Relaxed structures: In3Ga3As2Sb4

The amount of Si in In3Ga3As2Sb4 was varied, by putting it in place of one Ga atom (site 2 of 3) in cells of 36 and 24 atoms. In each cell the atoms and the lattice relaxed.

In3Ga3As2Sb4 (Cm), relaxed in r2SCAN (our DFT code):
{"group": "Cm", "cell": {"a": 14.451, "b": 4.377, "c": 12.436, "beta": 115.01}, "sites": [["As", "2a", 0.0096, 0.5, 0.3935], ["As", "2a", 0.1674, 0, 0.688], ["Ga", "2a", 0.0079, 0, 0.5004], ["Ga", "2a", 0.1601, 0.5, 0.3464], ["Ga", "2a", 0.3254, 0, 0.6559], ["In", "2a", 0.0028, 0, 0.0009], ["In", "2a", 0.1648, 0.5, 0.8101], ["In", "2a", 0.3425, 0, 0.1885], ["Sb", "2a", 0.1643, 0, 0.2278], ["Sb", "2a", 0.3275, 0.5, 0.0415], ["Sb", "2a", 0.3363, 0.5, 0.5395], ["Sb", "2a", 0.4914, 0, 0.8574]]}

In3Ga3As2Sb4 (Cm), relaxed in PBEsol (our DFT code):
{"group": "Cm", "cell": {"a": 14.392, "b": 4.361, "c": 12.372, "beta": 115.0}, "sites": [["As", "2a", 0.0094, 0.5, 0.3937], ["As", "2a", 0.1673, 0, 0.6882], ["Ga", "2a", 0.0075, 0, 0.5001], ["Ga", "2a", 0.1601, 0.5, 0.3463], ["Ga", "2a", 0.3254, 0, 0.6558], ["In", "2a", 0.0031, 0, 0.0011], ["In", "2a", 0.1648, 0.5, 0.8102], ["In", "2a", 0.3426, 0, 0.1884], ["Sb", "2a", 0.1645, 0, 0.2278], ["Sb", "2a", 0.3274, 0.5, 0.0415], ["Sb", "2a", 0.3365, 0.5, 0.5394], ["Sb", "2a", 0.4915, 0, 0.8576]]}

In3Ga3As2Sb4 (Cm), relaxed in optPBE-vdW (VASP):
{"group": "Cm", "cell": {"a": 14.705, "b": 4.455, "c": 12.645, "beta": 115.02}, "sites": [["As", "2a", 0.0094, 0.5, 0.3931], ["As", "2a", 0.1675, 0, 0.6886], ["Ga", "2a", 0.0076, 0, 0.5004], ["Ga", "2a", 0.1603, 0.5, 0.346], ["Ga", "2a", 0.3256, 0, 0.656], ["In", "2a", 0.0028, 0, 0.0009], ["In", "2a", 0.1647, 0.5, 0.8107], ["In", "2a", 0.3422, 0, 0.1878], ["Sb", "2a", 0.1644, 0, 0.2274], ["Sb", "2a", 0.3278, 0.5, 0.0416], ["Sb", "2a", 0.3362, 0.5, 0.5395], ["Sb", "2a", 0.4916, 0, 0.858]]}

In3Ga3As2Sb4 (Cm), relaxed in HSE06 (our DFT code):
{"group": "Cm", "cell": {"a": 14.424, "b": 4.384, "c": 12.388, "beta": 115.06}, "sites": [["As", "2a", 0.0092, 0.5, 0.393], ["As", "2a", 0.1676, 0, 0.6893], ["Ga", "2a", 0.0075, 0, 0.5007], ["Ga", "2a", 0.1602, 0.5, 0.3451], ["Ga", "2a", 0.326, 0, 0.656], ["In", "2a", 0.003, 0, 0.0002], ["In", "2a", 0.1644, 0.5, 0.8109], ["In", "2a", 0.3416, 0, 0.1868], ["Sb", "2a", 0.1642, 0, 0.2274], ["Sb", "2a", 0.3281, 0.5, 0.042], ["Sb", "2a", 0.3362, 0.5, 0.54], ["Sb", "2a", 0.4919, 0, 0.8588]]}

Si substituting for Ga (site 2 of 3) in In3Ga3As2Sb4 (Cm), 11.1% Si, relaxed in r2SCAN (our DFT code):
36
Lattice="7.1867 -6.6212 0.0012 7.1867 6.6212 0.0012 -5.2246 0 11.264" pbc="T T T"
Sb 6.57 -4.413 1.585
Sb 6.607 0 1.606
Sb 6.57 4.413 1.585
In 3.83 -4.384 2.16
In 3.846 0 2.153
In 3.83 4.384 2.16
As 3.135 -2.189 3.52
As 3.135 2.189 3.52
As 10.391 0 3.568
Ga 0.675 -2.224 3.873
Ga 7.904 0 3.912
Ga 0.675 2.224 3.873
Sb 7.12 -2.203 5.187
Sb -0.116 0 5.182
Sb 7.12 2.203 5.187
Ga 4.441 -2.195 5.639
Ga 4.441 2.195 5.639
Si 11.617 0 5.661
As 3.903 -4.466 6.793
As 3.863 0 6.821
As 3.903 4.466 6.793
Ga 1.465 -4.448 7.353
Ga 1.443 0 7.379
Ga 1.465 4.448 7.353
Sb 0.826 -2.226 8.682
Sb 7.965 0 8.705
Sb 0.826 2.226 8.682
In 5.234 -4.424 9.141
In 5.181 0 9.146
In 5.234 4.424 9.141
Sb 4.672 -2.213 10.79
Sb -2.495 0 10.792
Sb 4.672 2.213 10.79
In 1.927 -2.205 11.256
In 9.124 0 11.255
In 1.927 2.205 11.256

Si substituting for Ga (site 2 of 3) in In3Ga3As2Sb4 (Cm), 11.1% Si, relaxed in PBEsol (our DFT code):
36
Lattice="7.1505 -6.5986 0.0028 7.1505 6.5986 0.0028 -5.1957 0 11.209" pbc="T T T"
Sb 6.537 -4.399 1.574
Sb 6.578 0 1.597
Sb 6.537 4.399 1.574
In 3.83 0 2.146
In 3.809 -4.369 2.153
In 3.809 4.369 2.153
As 3.121 -2.18 3.502
As 10.34 0 3.549
As 3.121 2.18 3.502
Ga 0.669 -2.216 3.855
Ga 7.864 0 3.899
Ga 0.669 2.216 3.855
Sb 7.083 -2.196 5.164
Sb -0.116 0 5.156
Sb 7.083 2.196 5.164
Ga 4.422 -2.19 5.617
Si 11.565 0 5.638
Ga 4.422 2.19 5.617
As 3.889 -4.451 6.761
As 3.848 0 6.786
As 3.889 4.451 6.761
Ga 1.459 -4.435 7.32
Ga 1.435 0 7.344
Ga 1.459 4.435 7.32
Sb 0.824 -2.22 8.638
Sb 0.824 2.22 8.638
Sb 7.921 0 8.667
In 5.209 -4.409 9.099
In 5.149 0 9.106
In 5.209 4.409 9.099
Sb 4.653 -2.206 10.741
Sb -2.474 0 10.742
Sb 4.653 2.206 10.741
In 1.917 -2.198 11.201
In 9.08 0 11.201
In 1.917 2.198 11.201

Si substituting for Ga (site 2 of 3) in In3Ga3As2Sb4 (Cm), 11.1% Si, relaxed in optPBE-vdW (VASP):
36
Lattice="7.3008 -6.7388 -0.0005 7.3008 6.7388 -0.0005 -5.3103 0 11.4635" pbc="T T T"
Sb 6.68 -4.49 1.602
Sb 6.722 0 1.628
Sb 6.68 4.49 1.602
In 3.896 -4.46 2.193
In 3.916 0 2.187
In 3.896 4.46 2.193
As 3.185 -2.226 3.573
As 10.564 0 3.623
As 3.185 2.226 3.573
Ga 0.676 -2.264 3.939
Ga 0.676 2.264 3.939
Ga 8.028 0 3.983
Sb 7.235 -2.242 5.275
Sb -0.121 0 5.269
Sb 7.235 2.242 5.275
Ga 4.512 -2.238 5.733
Ga 4.512 2.238 5.733
Si 11.804 0 5.753
As 3.964 -4.557 6.917
As 3.92 0 6.944
As 3.964 4.557 6.917
Ga 1.478 -4.532 7.488
Ga 1.453 0 7.513
Ga 1.478 4.532 7.488
Sb 0.836 -2.268 8.837
Sb 0.836 2.268 8.837
Sb 8.079 0 8.864
In 5.315 -4.506 9.31
In 5.252 0 9.316
In 5.315 4.506 9.31
Sb 4.744 -2.253 10.978
Sb -2.536 0 10.986
Sb 4.744 2.253 10.978
In 1.955 -2.242 11.453
In 9.265 0 11.451
In 1.955 2.242 11.453

Si substituting for Ga (site 2 of 3) in In3Ga3As2Sb4 (Cm), 11.1% Si, relaxed in HSE06 (our DFT code):
36
Lattice="7.1864 -6.629 0.0014 7.1864 6.629 0.0014 -5.224 0 11.2214" pbc="T T T"
Sb 6.563 -4.417 1.571
Sb 6.597 0 1.6
Sb 6.563 4.417 1.571
In 3.837 0 2.128
In 3.83 -4.39 2.152
In 3.83 4.39 2.152
As 3.144 -2.187 3.499
As 3.144 2.187 3.499
As 10.41 0 3.553
Ga 0.682 -2.227 3.854
Ga 7.921 0 3.895
Ga 0.682 2.227 3.854
Sb 7.119 -2.203 5.164
Sb -0.123 0 5.16
Sb 7.119 2.203 5.164
Ga 4.433 -2.185 5.643
Ga 4.433 2.185 5.643
Si 11.614 0 5.67
As 3.918 -4.443 6.759
As 3.864 0 6.807
As 3.918 4.443 6.759
Ga 1.48 -4.442 7.322
Ga 1.48 4.442 7.322
Ga 1.441 0 7.355
Sb 0.806 -2.229 8.656
Sb 7.967 0 8.664
Sb 0.806 2.229 8.656
In 5.219 -4.419 9.108
In 5.189 0 9.118
In 5.219 4.419 9.108
Sb -2.506 0 10.735
Sb 4.67 -2.211 10.752
Sb 4.67 2.211 10.752
In 1.933 -2.203 11.215
In 9.122 0 11.211
In 1.933 2.203 11.215

Si substituting for Ga (site 2 of 3) in In3Ga3As2Sb4 (Cm), 16.7% Si, relaxed in r2SCAN (our DFT code):
24
Lattice="-7.1843 2.2208 -0.0018 -0.0098 8.8513 0.0145 -1.9649 -2.229 -11.2335" pbc="T T T"
Sb -2.582 -0.016 -9.663
Sb -2.565 4.413 -9.622
In -5.323 0.011 -9.101
In -5.312 4.41 -9.035
As -6.025 2.191 -7.724
As -5.974 6.648 -7.647
Ga -1.294 0.004 -7.374
Ga -8.468 6.625 -7.32
Sb -2.042 2.195 -6.055
Sb -2.101 6.635 -6.049
Ga -4.717 2.207 -5.607
Si -4.743 6.641 -5.559
As -5.243 4.471 -4.466
As -5.274 8.8 -4.47
Ga -7.673 4.451 -3.906
Ga -7.708 8.822 -3.875
Sb -1.121 -0.005 -2.596
Sb -1.171 4.407 -2.546
In -3.946 4.456 -2.098
In -3.919 8.834 -2.138
Sb -4.473 2.197 -0.506
Sb -4.452 6.663 -0.439
In -0.018 4.438 0.004
In -0.041 8.846 -0.002

Si substituting for Ga (site 2 of 3) in In3Ga3As2Sb4 (Cm), 16.7% Si, relaxed in PBEsol (our DFT code):
24
Lattice="-7.1519 2.2141 -0.0041 -0.0109 8.8205 0.0138 -1.9589 -2.2203 -11.1711" pbc="T T T"
Sb -2.574 -0.014 -9.616
Sb -2.557 4.399 -9.571
In -5.302 0.012 -9.054
In -5.29 4.397 -8.976
As -6.002 2.182 -7.684
As -5.951 6.63 -7.61
Ga -1.295 0.004 -7.332
Ga -8.434 6.603 -7.278
Sb -2.039 2.186 -6.02
Sb -2.098 6.613 -6.016
Ga -4.696 2.201 -5.573
Si -4.719 6.62 -5.527
As -5.251 8.771 -4.451
As -5.215 4.455 -4.444
Ga -7.637 4.438 -3.886
Ga -7.677 8.788 -3.856
Sb -1.117 -0.005 -2.586
Sb -1.171 4.389 -2.53
In -3.934 4.443 -2.084
In -3.903 8.802 -2.132
Sb -4.453 2.187 -0.507
Sb -4.424 6.644 -0.432
In -0.014 4.425 0.002
In -0.046 8.814 -0.005

Si substituting for Ga (site 2 of 3) in In3Ga3As2Sb4 (Cm), 16.7% Si, relaxed in optPBE-vdW (VASP):
24
Lattice="-7.308 2.2613 0.0089 -0.0129 9.0029 0.0136 -1.9804 -2.2651 -11.4335" pbc="T T T"
Sb -2.61 -0.014 -9.848
Sb -2.588 4.491 -9.803
In -5.394 0.012 -9.264
In -5.377 4.49 -9.182
As -6.12 2.229 -7.865
As -6.063 6.768 -7.779
Ga -1.313 0.006 -7.512
Ga -1.3 4.48 -7.45
Sb -2.065 2.232 -6.165
Sb -2.132 6.751 -6.163
Ga -4.781 2.244 -5.717
Si -4.809 6.759 -5.664
As -5.333 4.565 -4.529
As -5.371 8.937 -4.535
Ga -7.81 4.539 -3.959
Ga -7.853 8.968 -3.928
Sb -1.137 -0.004 -2.642
Sb -1.203 4.482 -2.578
In -3.982 8.98 -2.164
In -4.02 4.541 -2.112
Sb -4.548 2.233 -0.512
Sb -4.521 6.783 -0.427
In -0.009 4.515 0.005
In -0.04 8.997 -0.007

Si substituting for Ga (site 2 of 3) in In3Ga3As2Sb4 (Cm), 16.7% Si, relaxed in HSE06 (our DFT code):
24
Lattice="-7.1798 2.2116 -0.0139 0.0028 8.8551 0.0028 -1.9821 -2.218 -11.2281" pbc="T T T"
Sb -2.594 -0.008 -9.665
Sb -2.575 4.425 -9.63
In -5.333 0.007 -9.117
In -5.321 4.408 -9.059
As -6.019 2.19 -7.738
As -5.962 6.651 -7.672
Ga -8.48 2.223 -7.39
Ga -8.465 6.625 -7.341
Sb -2.041 2.204 -6.055
Sb -2.101 6.646 -6.056
Ga -4.724 2.206 -5.6
Si -4.742 6.64 -5.568
As -5.228 4.472 -4.464
As -5.258 8.805 -4.479
Ga -7.665 4.45 -3.916
Ga -7.699 8.826 -3.893
Sb -1.132 0.005 -2.588
Sb -1.171 4.419 -2.545
In -3.913 8.834 -2.151
In -3.941 4.451 -2.1
Sb -4.477 2.194 -0.519
Sb -4.453 6.664 -0.46
In -0.017 4.436 0
In -0.031 8.846 -0.013
